Relaxed structures: BaSr2S3

In BaSr2S3, one S atom in 15 (site 1 of 2) was replaced by O, F or Cl. All runs used one cell of 30 atoms, in which the atoms and the lattice relaxed.

BaSr2S3 (Immm), relaxed in r2SCAN+rVV10:
{"group": "Immm", "cell": {"a": 4.334, "b": 6.165, "c": 13.051}, "sites": [["Ba", "2a", 0, 0, 0], ["S", "2d", 0, 0.5, 0], ["S", "4j", 0, 0.5, 0.3249], ["Sr", "4i", 0, 0, 0.3334]]}

O substituting for S (site 1 of 2) in BaSr2S3 (Immm), 1 in 15, relaxed in r2SCAN:
{"group": "C2/m", "cell": {"a": 14.348, "b": 13.029, "c": 10.596, "beta": 119.66}, "sites": [["Ba", "2c", 0, 0, 0.5], ["Ba", "4i", 0.0956, 0.5, 0.894], ["Ba", "4i", 0.1792, 0, 0.267], ["O", "2a", 0, 0, 0], ["S", "4g", 0, 0.3235, 0], ["S", "4i", 0.1085, 0.5, 0.4114], ["S", "4i", 0.1997, 0, 0.8044], ["S", "8j", 0.098, 0.1744, 0.3958], ["S", "8j", 0.2, 0.324, 0.8018], ["Sr", "4h", 0, 0.3351, 0.5], ["Sr", "8j", 0.0982, 0.1621, 0.9045], ["Sr", "8j", 0.2024, 0.3345, 0.3037]]}

O substituting for S (site 1 of 2) in BaSr2S3 (Immm), 1 in 15, relaxed in PBEsol:
{"group": "C2/m", "cell": {"a": 14.163, "b": 12.858, "c": 10.46, "beta": 119.65}, "sites": [["Ba", "2c", 0, 0, 0.5], ["Ba", "4i", 0.0954, 0.5, 0.8937], ["Ba", "4i", 0.1798, 0, 0.2675], ["O", "2a", 0, 0, 0], ["S", "4g", 0, 0.324, 0], ["S", "4i", 0.1088, 0.5, 0.412], ["S", "4i", 0.1999, 0, 0.8045], ["S", "8j", 0.0981, 0.1741, 0.3959], ["S", "8j", 0.1997, 0.324, 0.8018], ["Sr", "4h", 0, 0.3351, 0.5], ["Sr", "8j", 0.098, 0.1617, 0.9047], ["Sr", "8j", 0.2024, 0.3346, 0.3036]]}

O substituting for S (site 1 of 2) in BaSr2S3 (Immm), 1 in 15, relaxed in r2SCAN+rVV10:
{"group": "C2/m", "cell": {"a": 14.275, "b": 12.963, "c": 10.543, "beta": 119.63}, "sites": [["Ba", "2c", 0, 0, 0.5], ["Ba", "4i", 0.0953, 0.5, 0.8936], ["Ba", "4i", 0.1799, 0, 0.2676], ["O", "2a", 0, 0, 0], ["S", "4g", 0, 0.3235, 0], ["S", "4i", 0.1088, 0.5, 0.4121], ["S", "4i", 0.1999, 0, 0.8046], ["S", "8j", 0.0981, 0.1744, 0.3958], ["S", "8j", 0.1997, 0.3237, 0.8018], ["Sr", "4h", 0, 0.335, 0.5], ["Sr", "8j", 0.0979, 0.1614, 0.9049], ["Sr", "8j", 0.2025, 0.3346, 0.3035]]}

O substituting for S (site 1 of 2) in BaSr2S3 (Immm), 1 in 15, relaxed in HSE06:
{"group": "C2/m", "cell": {"a": 14.326, "b": 13.006, "c": 10.579, "beta": 119.7}, "sites": [["Ba", "2c", 0, 0, 0.5], ["Ba", "4i", 0.0958, 0.5, 0.8942], ["Ba", "4i", 0.1783, 0, 0.266], ["O", "2a", 0, 0, 0], ["S", "4g", 0, 0.3239, 0], ["S", "4i", 0.1083, 0.5, 0.4111], ["S", "4i", 0.1996, 0, 0.8042], ["S", "8j", 0.0978, 0.1742, 0.3957], ["S", "8j", 0.2003, 0.3244, 0.8019], ["Sr", "4h", 0, 0.3353, 0.5], ["Sr", "8j", 0.0984, 0.1627, 0.9043], ["Sr", "8j", 0.2023, 0.3344, 0.3038]]}

F substituting for S (site 1 of 2) in BaSr2S3 (Immm), 1 in 15, relaxed in r2SCAN:
30
Lattice="-6.506 -3.0493 6.5574 6.506 3.0493 6.5574 -8.6781 6.1057 0" pbc="T T T"
S -4.283 3.038 0.029
Sr -6.542 3.09 2.187
S -2.189 0.039 2.311
Sr -2.339 3.046 2.335
S -6.527 6.167 2.32
S -0.016 3.058 4.205
S -8.682 3.035 4.285
S -4.412 3.042 4.326
Sr -4.393 -0.001 4.378
Sr -0.024 -0.011 4.4
Sr -4.355 6.111 4.43
F -6.522 0.009 6.039
Ba -6.504 -2.895 6.584
S -2.256 0.028 6.586
Ba -6.54 2.912 6.584
Ba 2.141 3.013 6.58
Ba -10.861 3.061 6.574
Ba -2.173 3.103 6.58
S -6.535 6.005 6.579
S -2.176 6.216 6.579
Sr -8.675 6.083 8.744
Sr -4.355 6.111 8.751
Sr -4.199 0.021 8.893
S -8.689 3.005 8.878
S -4.35 3.028 8.869
S -0.016 3.058 8.864
S -6.535 6.137 10.842
S -2.127 0.025 10.884
Sr -2.145 3.068 10.935
Sr -6.514 3.077 10.957

F substituting for S (site 1 of 2) in BaSr2S3 (Immm), 1 in 15, relaxed in PBEsol:
30
Lattice="-6.4212 -3.01 6.4701 6.4212 3.01 6.4701 -8.5641 6.0254 0" pbc="T T T"
S -4.23 2.995 0.027
Sr -6.454 3.049 2.155
S -2.162 0.036 2.277
Sr -2.303 3.005 2.298
S -6.441 6.086 2.285
S -8.567 2.994 4.232
S -0.016 3.018 4.157
Sr -4.335 -0.001 4.322
Sr -0.024 -0.011 4.344
S -4.352 3.004 4.271
Sr -4.298 6.031 4.37
F -6.437 0.008 5.974
Ba -6.42 -2.854 6.497
S -2.223 0.031 6.497
Ba -6.454 2.87 6.497
Ba -10.719 3.021 6.486
Ba 2.113 2.969 6.491
Ba -2.144 3.067 6.491
S -6.448 5.918 6.49
S -2.148 6.143 6.49
Sr -8.562 6.002 8.625
Sr -4.298 6.031 8.634
S -4.291 2.99 8.747
S -0.016 3.018 8.74
Sr -4.15 0.021 8.768
S -8.575 2.965 8.755
S -2.1 0.022 10.741
S -6.449 6.057 10.702
Sr -6.429 3.037 10.814
Sr -2.118 3.027 10.792

F substituting for S (site 1 of 2) in BaSr2S3 (Immm), 1 in 15, relaxed in r2SCAN+rVV10:
30
Lattice="-6.4736 -3.0341 6.5205 6.4736 3.0341 6.5205 -8.6348 6.0754 0" pbc="T T T"
S -4.265 3.02 0.025
Sr -6.506 3.075 2.172
S -2.18 0.036 2.297
Sr -2.316 3.03 2.307
S -6.494 6.135 2.307
S -0.016 3.043 4.179
S -8.638 3.018 4.26
S -4.385 3.027 4.299
Sr -4.367 0.001 4.357
Sr -8.658 6.062 4.378
Sr -4.334 6.08 4.406
F -6.49 0.009 6.05
Ba -6.474 -2.866 6.548
S -2.241 0.031 6.546
Ba -6.506 2.883 6.548
Ba -10.807 3.046 6.536
Ba 2.127 2.991 6.54
Ba -2.16 3.094 6.54
S -6.502 5.967 6.541
S -2.165 6.193 6.541
Sr -8.634 6.052 8.692
Sr -4.334 6.08 8.698
Sr -4.19 0.021 8.827
S -8.647 2.991 8.827
S -4.326 3.015 8.818
S -0.016 3.043 8.82
S -2.121 0.024 10.82
S -6.503 6.109 10.78
Sr -6.482 3.065 10.898
Sr -2.139 3.05 10.878

F substituting for S (site 1 of 2) in BaSr2S3 (Immm), 1 in 15, relaxed in HSE06:
30
Lattice="-6.4961 -3.0472 6.5477 6.4961 3.0472 6.5477 -8.6618 6.0952 0" pbc="T T T"
S -4.272 3.036 0.03
Sr -6.531 3.083 2.185
S -2.184 0.041 2.305
Sr -2.338 3.042 2.339
S -6.516 6.158 2.313
S -0.015 3.054 4.203
S -8.666 3.031 4.281
S -4.406 3.036 4.324
Sr -4.387 -0.005 4.369
Sr -0.024 -0.008 4.391
Sr -4.346 6.101 4.421
F -6.511 0.007 6.023
Ba -6.494 -2.918 6.573
S -2.255 0.025 6.578
Ba -6.529 2.932 6.573
Ba 2.141 3.015 6.572
Ba -10.842 3.054 6.564
Ba -2.171 3.092 6.572
S -6.522 6.007 6.569
S -2.171 6.196 6.569
Sr -8.657 6.073 8.733
Sr -4.346 6.101 8.741
S -0.015 3.054 8.844
Sr -4.188 0.018 8.886
S -8.672 2.997 8.86
S -4.343 3.02 8.852
S -6.522 6.125 10.829
S -2.121 0.024 10.872
Sr -6.503 3.068 10.939
Sr -2.14 3.065 10.916

Cl substituting for S (site 1 of 2) in BaSr2S3 (Immm), 1 in 15, relaxed in r2SCAN:
{"group": "C2/m", "cell": {"a": 14.441, "b": 13.103, "c": 10.681, "beta": 119.31}, "sites": [["Ba", "2c", 0, 0, 0.5], ["Ba", "4i", 0.0995, 0.5, 0.9009], ["Ba", "4i", 0.2035, 0, 0.3076], ["Cl", "2a", 0, 0, 0], ["S", "4g", 0, 0.3215, 0], ["S", "4i", 0.0999, 0.5, 0.3993], ["S", "4i", 0.1985, 0, 0.8018], ["S", "8j", 0.0988, 0.1752, 0.3979], ["S", "8j", 0.2028, 0.3271, 0.8012], ["Sr", "4h", 0, 0.334, 0.5], ["Sr", "8j", 0.1033, 0.1723, 0.8951], ["Sr", "8j", 0.1996, 0.3333, 0.2998]]}

Cl substituting for S (site 1 of 2) in BaSr2S3 (Immm), 1 in 15, relaxed in PBEsol:
{"group": "C2/m", "cell": {"a": 14.251, "b": 12.928, "c": 10.541, "beta": 119.32}, "sites": [["Ba", "2c", 0, 0, 0.5], ["Ba", "4i", 0.0995, 0.5, 0.9008], ["Ba", "4i", 0.2033, 0, 0.3072], ["Cl", "2a", 0, 0, 0], ["S", "4g", 0, 0.322, 0], ["S", "4i", 0.1, 0.5, 0.3995], ["S", "4i", 0.1985, 0, 0.8017], ["S", "8j", 0.0988, 0.1748, 0.3979], ["S", "8j", 0.2027, 0.3274, 0.8012], ["Sr", "4h", 0, 0.3342, 0.5], ["Sr", "8j", 0.1032, 0.172, 0.8953], ["Sr", "8j", 0.1996, 0.3334, 0.2998]]}

Cl substituting for S (site 1 of 2) in BaSr2S3 (Immm), 1 in 15, relaxed in r2SCAN+rVV10:
{"group": "C2/m", "cell": {"a": 14.368, "b": 13.038, "c": 10.628, "beta": 119.31}, "sites": [["Ba", "2c", 0, 0, 0.5], ["Ba", "4i", 0.0994, 0.5, 0.9008], ["Ba", "4i", 0.2032, 0, 0.3071], ["Cl", "2a", 0, 0, 0], ["S", "4g", 0, 0.3215, 0], ["S", "4i", 0.1, 0.5, 0.3994], ["S", "4i", 0.1985, 0, 0.8018], ["S", "8j", 0.0988, 0.1752, 0.3979], ["S", "8j", 0.2027, 0.327, 0.8012], ["Sr", "4h", 0, 0.3342, 0.5], ["Sr", "8j", 0.1032, 0.1718, 0.8954], ["Sr", "8j", 0.1997, 0.3335, 0.2999]]}

Cl substituting for S (site 1 of 2) in BaSr2S3 (Immm), 1 in 15, relaxed in HSE06:
{"group": "C2/m", "cell": {"a": 14.42, "b": 13.081, "c": 10.659, "beta": 119.32}, "sites": [["Ba", "2c", 0, 0, 0.5], ["Ba", "4i", 0.0996, 0.5, 0.9009], ["Ba", "4i", 0.2038, 0, 0.3085], ["Cl", "2a", 0, 0, 0], ["S", "4g", 0, 0.3218, 0], ["S", "4i", 0.0998, 0.5, 0.399], ["S", "4i", 0.1983, 0, 0.8019], ["S", "8j", 0.0988, 0.175, 0.3979], ["S", "8j", 0.2029, 0.3274, 0.8013], ["Sr", "4h", 0, 0.334, 0.5], ["Sr", "8j", 0.1033, 0.1727, 0.8945], ["Sr", "8j", 0.1996, 0.3331, 0.3001]]}
